Relaxed structures: InGa2NAsP

The P and As atoms of InGa2NAsP were arranged in different patterns on the sites that they share. All patterns used one cell of 12 atoms with 4 of these sites, and the atoms and the lattice relaxed.

InGa2NAsP (Pm), Pm order with 67% unlike pairs, relaxed in r2SCAN (VASP):
{"group": "Pm", "cell": {"a": 6.589, "b": 3.801, "c": 9.299, "beta": 90.03}, "sites": [["As", "1b", 0.1648, 0.5, 0.9162], ["As", "1b", 0.5016, 0.5, 0.262], ["Ga", "1a", 0.3282, 0, 0.3584], ["Ga", "1a", 0.9928, 0, 0.0133], ["Ga", "1b", 0.507, 0.5, 0.0015], ["Ga", "1b", 0.8381, 0.5, 0.3596], ["In", "1a", 0.6674, 0, 0.6359], ["In", "1b", 0.166, 0.5, 0.6345], ["N", "1a", 0.3331, 0, 0.5686], ["N", "1b", 0.8336, 0.5, 0.5692], ["P", "1a", 0.6688, 0, 0.9136], ["P", "1a", 0.9987, 0, 0.2672]]}

InGa2NAsP (Pm), Pm order with 67% unlike pairs, relaxed in PBEsol (VASP):
{"group": "Pm", "cell": {"a": 6.572, "b": 3.791, "c": 9.281, "beta": 90.04}, "sites": [["As", "1b", 0.1647, 0.5, 0.9158], ["As", "1b", 0.5014, 0.5, 0.2614], ["Ga", "1a", 0.3278, 0, 0.3592], ["Ga", "1a", 0.9928, 0, 0.0139], ["Ga", "1b", 0.5074, 0.5, 0.0007], ["Ga", "1b", 0.8379, 0.5, 0.3602], ["In", "1a", 0.6675, 0, 0.6357], ["In", "1b", 0.1659, 0.5, 0.6343], ["N", "1a", 0.3332, 0, 0.5691], ["N", "1b", 0.8335, 0.5, 0.5695], ["P", "1a", 0.6694, 0, 0.9128], ["P", "1a", 0.9984, 0, 0.2674]]}

InGa2NAsP (Pm), Pm order with 56% unlike pairs, relaxed in r2SCAN (VASP):
{"group": "Pm", "cell": {"a": 6.591, "b": 3.801, "c": 9.297, "beta": 90.0}, "sites": [["As", "1a", 0.9994, 0, 0.7352], ["As", "1b", 0.1692, 0.5, 0.0878], ["Ga", "1a", 0.3407, 0, 0.6442], ["Ga", "1a", 0.9925, 0, 0.9963], ["Ga", "1b", 0.5068, 0.5, 0.9898], ["Ga", "1b", 0.8257, 0.5, 0.6377], ["In", "1a", 0.6652, 0, 0.36], ["In", "1b", 0.1675, 0.5, 0.3702], ["N", "1a", 0.3364, 0, 0.4343], ["N", "1b", 0.8301, 0.5, 0.4279], ["P", "1a", 0.664, 0, 0.0831], ["P", "1b", 0.5013, 0.5, 0.736]]}

InGa2NAsP (Pm), Pm order with 56% unlike pairs, relaxed in PBEsol (VASP):
{"group": "Pm", "cell": {"a": 6.574, "b": 3.791, "c": 9.28, "beta": 90.01}, "sites": [["As", "1a", 0.9995, 0, 0.7353], ["As", "1b", 0.1694, 0.5, 0.0883], ["Ga", "1a", 0.3412, 0, 0.644], ["Ga", "1a", 0.9919, 0, 0.9963], ["Ga", "1b", 0.5072, 0.5, 0.9896], ["Ga", "1b", 0.8255, 0.5, 0.6371], ["In", "1a", 0.6652, 0, 0.36], ["In", "1b", 0.1675, 0.5, 0.3705], ["N", "1a", 0.3364, 0, 0.4343], ["N", "1b", 0.83, 0.5, 0.4275], ["P", "1a", 0.6636, 0, 0.0836], ["P", "1b", 0.5015, 0.5, 0.7362]]}

InGa2NAsP (Cm), relaxed in r2SCAN (VASP):
{"group": "Cm", "cell": {"a": 6.584, "b": 3.804, "c": 9.303, "beta": 90.03}, "sites": [["As", "2a", 0.0002, 0, 0.2622], ["Ga", "2a", 0.0002, 0, 0.0001], ["Ga", "2a", 0.1667, 0.5, 0.3626], ["In", "2a", 0.3332, 0, 0.638], ["N", "2a", 0.1666, 0.5, 0.5722], ["P", "2a", 0.3336, 0, 0.9136]]}

InGa2NAsP (Cm), relaxed in PBEsol (VASP):
{"group": "Cm", "cell": {"a": 6.562, "b": 3.791, "c": 9.305, "beta": 90.02}, "sites": [["As", "2a", 0.0002, 0, 0.2614], ["Ga", "2a", 0.1668, 0.5, 0.3643], ["Ga", "2a", 0.5, 0.5, 0.9993], ["In", "2a", 0.3334, 0, 0.6379], ["N", "2a", 0.1668, 0.5, 0.5729], ["P", "2a", 0.3333, 0, 0.9129]]}
